Relaxed structures: SrY2Ta2O9

In SrY2Ta2O9 at 4 GPa, every Sr atom was replaced by Ca, Ba or Pb. Each began in the structure of SrY2Ta2O9, and the atoms and the lattice relaxed at 4 GPa within its symmetry.

CaY2Ta2O9 (I4/mmm), at 4 GPa, relaxed in r2SCAN (VASP):
{"group": "I4/mmm", "cell": {"a": 3.867, "c": 24.194}, "sites": [["Ca", "2a", 0, 0, 0], ["O", "2b", 0, 0, 0.5], ["O", "4d", 0, 0.5, 0.25], ["O", "4e", 0, 0, 0.3368], ["O", "8g", 0, 0.5, 0.0757], ["Ta", "4e", 0, 0, 0.4141], ["Y", "4e", 0, 0, 0.206]]}

CaY2Ta2O9 (I4/mmm), at 4 GPa, relaxed in PBEsol (VASP):
{"group": "I4/mmm", "cell": {"a": 3.86, "c": 23.957}, "sites": [["Ca", "2a", 0, 0, 0], ["O", "2b", 0, 0, 0.5], ["O", "4d", 0, 0.5, 0.25], ["O", "4e", 0, 0, 0.3355], ["O", "8g", 0, 0.5, 0.0759], ["Ta", "4e", 0, 0, 0.4137], ["Y", "4e", 0, 0, 0.2063]]}

BaY2Ta2O9 (I4/mmm), at 4 GPa, relaxed in r2SCAN (VASP):
{"group": "I4/mmm", "cell": {"a": 3.932, "c": 24.015}, "sites": [["Ba", "2a", 0, 0, 0], ["O", "2b", 0, 0, 0.5], ["O", "4d", 0, 0.5, 0.25], ["O", "4e", 0, 0, 0.3322], ["O", "8g", 0, 0.5, 0.0838], ["Ta", "4e", 0, 0, 0.409], ["Y", "4e", 0, 0, 0.2076]]}

BaY2Ta2O9 (I4/mmm), at 4 GPa, relaxed in PBEsol (VASP):
{"group": "I4/mmm", "cell": {"a": 3.928, "c": 23.64}, "sites": [["Ba", "2a", 0, 0, 0], ["O", "2b", 0, 0, 0.5], ["O", "4d", 0, 0.5, 0.25], ["O", "4e", 0, 0, 0.3306], ["O", "8g", 0, 0.5, 0.084], ["Ta", "4e", 0, 0, 0.4087], ["Y", "4e", 0, 0, 0.2081]]}

PbY2Ta2O9 (I4/mmm), at 4 GPa, relaxed in r2SCAN (VASP):
{"group": "I4/mmm", "cell": {"a": 3.904, "c": 24.137}, "sites": [["O", "2b", 0, 0, 0.5], ["O", "4d", 0, 0.5, 0.25], ["O", "4e", 0, 0, 0.3339], ["O", "8g", 0, 0.5, 0.0817], ["Pb", "2a", 0, 0, 0], ["Ta", "4e", 0, 0, 0.4106], ["Y", "4e", 0, 0, 0.2069]]}

PbY2Ta2O9 (I4/mmm), at 4 GPa, relaxed in PBEsol (VASP):
{"group": "I4/mmm", "cell": {"a": 3.9, "c": 23.819}, "sites": [["O", "2b", 0, 0, 0.5], ["O", "4d", 0, 0.5, 0.25], ["O", "4e", 0, 0, 0.3324], ["O", "8g", 0, 0.5, 0.082], ["Pb", "2a", 0, 0, 0], ["Ta", "4e", 0, 0, 0.4103], ["Y", "4e", 0, 0, 0.2073]]}
